Hexagonal WAs2 from first principles

WAs2 was modelled from CrN2 (P-6m2) by replacing N by As, then replacing Cr by W.

The geometry is from r2SCAN (our DFT code, 500 eV cutoff) under symmetry constraints. Single-point runs followed with RPA@r2SCAN (VASP). Values from PBEsol (VASP) and the machine-learned potential MACE-MPA-0 follow a separate relaxation.

Computing times, on virtual CPUs of a shared AMD EPYC server
Method | k-points | One run
r2SCAN (our DFT code) | 13×13×7 | 32 s on 1 CPU
r2SCAN (VASP) | 13×13×7 | not given
PBEsol (VASP) | 13×13×7 | not given
SCAN (VASP) | 13×13×7 | not given
HSE06 (our DFT code) | 12×12×7 | 58 s on 6 CPUs
Hartree-Fock (VASP) | 5×5×3 | not given
Hartree-Fock (our DFT code) | 5×5×3 | 41 s on 1 CPU
RPA@r2SCAN (VASP) | n/a | not given
MACE-MPA-0 | n/a | under 1 s on 1 CPU
One run is the wall time to compute the 3-atom cell from scratch, at fixed geometry with those k-points, plus any analysis of its bands, orbitals and charges, which differs between methods. Semilocal runs correct the energies, forces and stresses of Hartree-Fock (VASP) and Hartree-Fock (our DFT code) for a coarse k-mesh, and a single run's time leaves them out. The RPA's time for a cell covers about twenty starts of its program, on the primitive cell and several k-meshes, which count as one run.

The RPA's numerical error is about 5 meV per atom in a crystal with a clear gap and 15 in one without, or at times three times that, so it doesn't resolve smaller differences.

Property | r2SCAN | PBEsol | RPA@r2SCAN | MACE-MPA-0
Formation energy (eV/atom) | −0.043 | −0.013 | −0.027 | −0.052
Volume per atom (Å³) | 19.17 | 18.79 | n/a | 18.87
Bulk modulus (GPa) | n/a | 120 | n/a | 119
Shear modulus (GPa) | n/a | 59 | n/a | 36
Debye temperature from elasticity (K) | n/a | 305 | n/a | 243
Highest TO phonon at Γ (cm⁻¹) | 319 | 321 | n/a | 277

It has no band gap in r2SCAN.

A sample of this composition has been made, with a cell that fits C2/m (Taylor et al., 1965).

At 0 K, r2SCAN finds no imaginary vibration at the zone centre.

The crystal is hexagonal (P-6m2). Its primitive cell in extended XYZ format, in Å:
3
Lattice="3.4859 0 0 -1.7429 3.0188 0 0 0 5.4657" pbc="T T T"
As 0 2.013 1.514
As 0 2.013 3.951
W 0 0 0